Relaxed structures: Pb2SeTe

In Pb2SeTe, every Pb atom was replaced by Cd or Sn. Each began in the structure of Pb2SeTe, and the atoms and the lattice relaxed within its symmetry.

Pb2SeTe (P4/nmm), relaxed in WC (GPAW):
{"group": "P4/nmm", "origin": 2, "cell": {"a": 4.437, "c": 12.543}, "sites": [["Pb", "2c", 0.25, 0.25, 0.119], ["Pb", "2c", 0.25, 0.25, 0.6349], ["Se", "2c", 0.25, 0.25, 0.8771], ["Te", "2c", 0.25, 0.25, 0.375]]}

Pb2SeTe (P4/nmm), relaxed in MS-PBEl (VASP):
{"group": "P4/nmm", "origin": 2, "cell": {"a": 4.497, "c": 12.711}, "sites": [["Pb", "2c", 0.25, 0.25, 0.1185], ["Pb", "2c", 0.25, 0.25, 0.6332], ["Se", "2c", 0.25, 0.25, 0.8774], ["Te", "2c", 0.25, 0.25, 0.3744]]}

Pb2SeTe (P4/nmm), relaxed in LDA (SIESTA):
{"group": "P4/nmm", "origin": 2, "cell": {"a": 4.419, "c": 12.493}, "sites": [["Pb", "2c", 0.25, 0.25, 0.1192], ["Pb", "2c", 0.25, 0.25, 0.6346], ["Se", "2c", 0.25, 0.25, 0.8771], ["Te", "2c", 0.25, 0.25, 0.3752]]}

Cd2SeTe (P4/nmm), unstable to distortion according to a learned potential, relaxed in r2SCAN (our DFT code):
{"group": "P4/nmm", "origin": 2, "cell": {"a": 4.173, "c": 11.808}, "sites": [["Cd", "2c", 0.25, 0.25, 0.1162], ["Cd", "2c", 0.25, 0.25, 0.643], ["Se", "2c", 0.25, 0.25, 0.8823], ["Te", "2c", 0.25, 0.25, 0.3697]]}

Cd2SeTe (P4/nmm), unstable to distortion according to a learned potential, relaxed in PBEsol (Quantum ESPRESSO):
{"group": "P4/nmm", "origin": 2, "cell": {"a": 4.103, "c": 11.677}, "sites": [["Cd", "2c", 0.25, 0.25, 0.1168], ["Cd", "2c", 0.25, 0.25, 0.6416], ["Se", "2c", 0.25, 0.25, 0.8815], ["Te", "2c", 0.25, 0.25, 0.3716]]}

Cd2SeTe (P4/nmm), unstable to distortion according to a learned potential, relaxed in WC (GPAW):
{"group": "P4/nmm", "origin": 2, "cell": {"a": 4.11, "c": 11.697}, "sites": [["Cd", "2c", 0.25, 0.25, 0.1166], ["Cd", "2c", 0.25, 0.25, 0.6411], ["Se", "2c", 0.25, 0.25, 0.8814], ["Te", "2c", 0.25, 0.25, 0.3709]]}

Cd2SeTe (P4/nmm), unstable to distortion according to a learned potential, relaxed in MS-PBEl (VASP):
{"group": "P4/nmm", "origin": 2, "cell": {"a": 4.169, "c": 11.887}, "sites": [["Cd", "2c", 0.25, 0.25, 0.1168], ["Cd", "2c", 0.25, 0.25, 0.6427], ["Se", "2c", 0.25, 0.25, 0.882], ["Te", "2c", 0.25, 0.25, 0.3702]]}

Cd2SeTe (P4/nmm), unstable to distortion according to a learned potential, relaxed in LDA (SIESTA):
{"group": "P4/nmm", "origin": 2, "cell": {"a": 4.087, "c": 11.583}, "sites": [["Cd", "2c", 0.25, 0.25, 0.1164], ["Cd", "2c", 0.25, 0.25, 0.6388], ["Se", "2c", 0.25, 0.25, 0.8805], ["Te", "2c", 0.25, 0.25, 0.3711]]}

Sn2SeTe (P4/nmm), unstable to distortion according to a learned potential, relaxed in r2SCAN (our DFT code):
{"group": "P4/nmm", "origin": 2, "cell": {"a": 4.395, "c": 12.388}, "sites": [["Se", "2c", 0.25, 0.25, 0.8741], ["Sn", "2c", 0.25, 0.25, 0.1214], ["Sn", "2c", 0.25, 0.25, 0.6387], ["Te", "2c", 0.25, 0.25, 0.3725]]}

Sn2SeTe (P4/nmm), unstable to distortion according to a learned potential, relaxed in PBEsol (Quantum ESPRESSO):
{"group": "P4/nmm", "origin": 2, "cell": {"a": 4.335, "c": 12.2}, "sites": [["Se", "2c", 0.25, 0.25, 0.8761], ["Sn", "2c", 0.25, 0.25, 0.119], ["Sn", "2c", 0.25, 0.25, 0.6355], ["Te", "2c", 0.25, 0.25, 0.375]]}

Sn2SeTe (P4/nmm), unstable to distortion according to a learned potential, relaxed in WC (GPAW):
{"group": "P4/nmm", "origin": 2, "cell": {"a": 4.338, "c": 12.211}, "sites": [["Se", "2c", 0.25, 0.25, 0.876], ["Sn", "2c", 0.25, 0.25, 0.1189], ["Sn", "2c", 0.25, 0.25, 0.6356], ["Te", "2c", 0.25, 0.25, 0.375]]}

Sn2SeTe (P4/nmm), unstable to distortion according to a learned potential, relaxed in LDA (SIESTA):
{"group": "P4/nmm", "origin": 2, "cell": {"a": 4.33, "c": 12.19}, "sites": [["Se", "2c", 0.25, 0.25, 0.8759], ["Sn", "2c", 0.25, 0.25, 0.1188], ["Sn", "2c", 0.25, 0.25, 0.6346], ["Te", "2c", 0.25, 0.25, 0.375]]}

Sn2SeTe (P4/nmm), held on the lattice of Pb2SeTe, relaxed in r2SCAN (our DFT code):
{"group": "P4/nmm", "origin": 2, "cell": {"a": 4.505, "c": 12.721}, "sites": [["Se", "2c", 0.25, 0.25, 0.868], ["Sn", "2c", 0.25, 0.25, 0.1311], ["Sn", "2c", 0.25, 0.25, 0.65], ["Te", "2c", 0.25, 0.25, 0.366]]}

Sn2SeTe (P4/nmm), held on the lattice of Pb2SeTe, relaxed in PBEsol (Quantum ESPRESSO):
{"group": "P4/nmm", "origin": 2, "cell": {"a": 4.439, "c": 12.545}, "sites": [["Se", "2c", 0.25, 0.25, 0.8734], ["Sn", "2c", 0.25, 0.25, 0.1236], ["Sn", "2c", 0.25, 0.25, 0.6434], ["Te", "2c", 0.25, 0.25, 0.371]]}

Sn2SeTe (P4/nmm), held on the lattice of Pb2SeTe, relaxed in WC (GPAW):
{"group": "P4/nmm", "origin": 2, "cell": {"a": 4.437, "c": 12.543}, "sites": [["Se", "2c", 0.25, 0.25, 0.8737], ["Sn", "2c", 0.25, 0.25, 0.1229], ["Sn", "2c", 0.25, 0.25, 0.6426], ["Te", "2c", 0.25, 0.25, 0.3712]]}

Sn2SeTe (P4/nmm), held on the lattice of Pb2SeTe, relaxed in MS-PBEl (VASP):
{"group": "P4/nmm", "origin": 2, "cell": {"a": 4.497, "c": 12.711}, "sites": [["Se", "2c", 0.25, 0.25, 0.8709], ["Sn", "2c", 0.25, 0.25, 0.1302], ["Sn", "2c", 0.25, 0.25, 0.6498], ["Te", "2c", 0.25, 0.25, 0.3681]]}

Sn2SeTe (P4/nmm), held on the lattice of Pb2SeTe, relaxed in LDA (SIESTA):
{"group": "P4/nmm", "origin": 2, "cell": {"a": 4.42, "c": 12.494}, "sites": [["Se", "2c", 0.25, 0.25, 0.8748], ["Sn", "2c", 0.25, 0.25, 0.1199], ["Sn", "2c", 0.25, 0.25, 0.6384], ["Te", "2c", 0.25, 0.25, 0.3729]]}
